Relaxed structures: SrMgZnGa2

In SrMgZnGa2, every Ga atom was replaced by Al or In. Each began in the structure of SrMgZnGa2, and the atoms and the lattice relaxed within its symmetry.

SrMgZnGa2 (I-4m2), relaxed in WC (SIESTA):
{"group": "I-4m2", "cell": {"a": 4.36, "c": 11.237}, "sites": [["Ga", "4e", 0, 0, 0.3881], ["Mg", "2c", 0, 0.5, 0.25], ["Sr", "2a", 0, 0, 0], ["Zn", "2d", 0, 0.5, 0.75]]}

SrMgZnAl2 (I-4m2), relaxed in PBEsol (our DFT code):
{"group": "I-4m2", "cell": {"a": 4.438, "c": 11.486}, "sites": [["Al", "4e", 0, 0, 0.3868], ["Mg", "2c", 0, 0.5, 0.25], ["Sr", "2a", 0, 0, 0], ["Zn", "2d", 0, 0.5, 0.75]]}

SrMgZnAl2 (I-4m2), relaxed in PBEsol+D3(BJ) (GPAW):
{"group": "I-4m2", "cell": {"a": 4.367, "c": 11.389}, "sites": [["Al", "4e", 0, 0, 0.3871], ["Mg", "2c", 0, 0.5, 0.25], ["Sr", "2a", 0, 0, 0], ["Zn", "2d", 0, 0.5, 0.75]]}

SrMgZnAl2 (I-4m2), relaxed in WC (SIESTA):
{"group": "I-4m2", "cell": {"a": 4.422, "c": 11.514}, "sites": [["Al", "4e", 0, 0, 0.3871], ["Mg", "2c", 0, 0.5, 0.25], ["Sr", "2a", 0, 0, 0], ["Zn", "2d", 0, 0.5, 0.75]]}

SrMgZnIn2 (I-4m2), relaxed in PBEsol (our DFT code):
{"group": "I-4m2", "cell": {"a": 4.547, "c": 12.222}, "sites": [["In", "4e", 0, 0, 0.3845], ["Mg", "2c", 0, 0.5, 0.25], ["Sr", "2a", 0, 0, 0], ["Zn", "2d", 0, 0.5, 0.75]]}

SrMgZnIn2 (I-4m2), relaxed in PBEsol+D3(BJ) (GPAW):
{"group": "I-4m2", "cell": {"a": 4.457, "c": 12.084}, "sites": [["In", "4e", 0, 0, 0.3852], ["Mg", "2c", 0, 0.5, 0.25], ["Sr", "2a", 0, 0, 0], ["Zn", "2d", 0, 0.5, 0.75]]}

SrMgZnIn2 (I-4m2), relaxed in WC (SIESTA):
{"group": "I-4m2", "cell": {"a": 4.518, "c": 12.324}, "sites": [["In", "4e", 0, 0, 0.3852], ["Mg", "2c", 0, 0.5, 0.25], ["Sr", "2a", 0, 0, 0], ["Zn", "2d", 0, 0.5, 0.75]]}

SrMgZnAl2 (I-4m2), held on the lattice of SrMgZnGa2, relaxed in r2SCAN (our DFT code):
{"group": "I-4m2", "cell": {"a": 4.411, "c": 11.256}, "sites": [["Al", "4e", 0, 0, 0.386], ["Mg", "2c", 0, 0.5, 0.25], ["Sr", "2a", 0, 0, 0], ["Zn", "2d", 0, 0.5, 0.75]]}

SrMgZnAl2 (I-4m2), held on the lattice of SrMgZnGa2, relaxed in PBEsol (our DFT code):
{"group": "I-4m2", "cell": {"a": 4.372, "c": 11.201}, "sites": [["Al", "4e", 0, 0, 0.3863], ["Mg", "2c", 0, 0.5, 0.25], ["Sr", "2a", 0, 0, 0], ["Zn", "2d", 0, 0.5, 0.75]]}

SrMgZnAl2 (I-4m2), held on the lattice of SrMgZnGa2, relaxed in PBEsol+D3(BJ) (GPAW):
{"group": "I-4m2", "cell": {"a": 4.305, "c": 11.123}, "sites": [["Al", "4e", 0, 0, 0.3866], ["Mg", "2c", 0, 0.5, 0.25], ["Sr", "2a", 0, 0, 0], ["Zn", "2d", 0, 0.5, 0.75]]}

SrMgZnAl2 (I-4m2), held on the lattice of SrMgZnGa2, relaxed in WC (SIESTA):
{"group": "I-4m2", "cell": {"a": 4.36, "c": 11.234}, "sites": [["Al", "4e", 0, 0, 0.3867], ["Mg", "2c", 0, 0.5, 0.25], ["Sr", "2a", 0, 0, 0], ["Zn", "2d", 0, 0.5, 0.75]]}
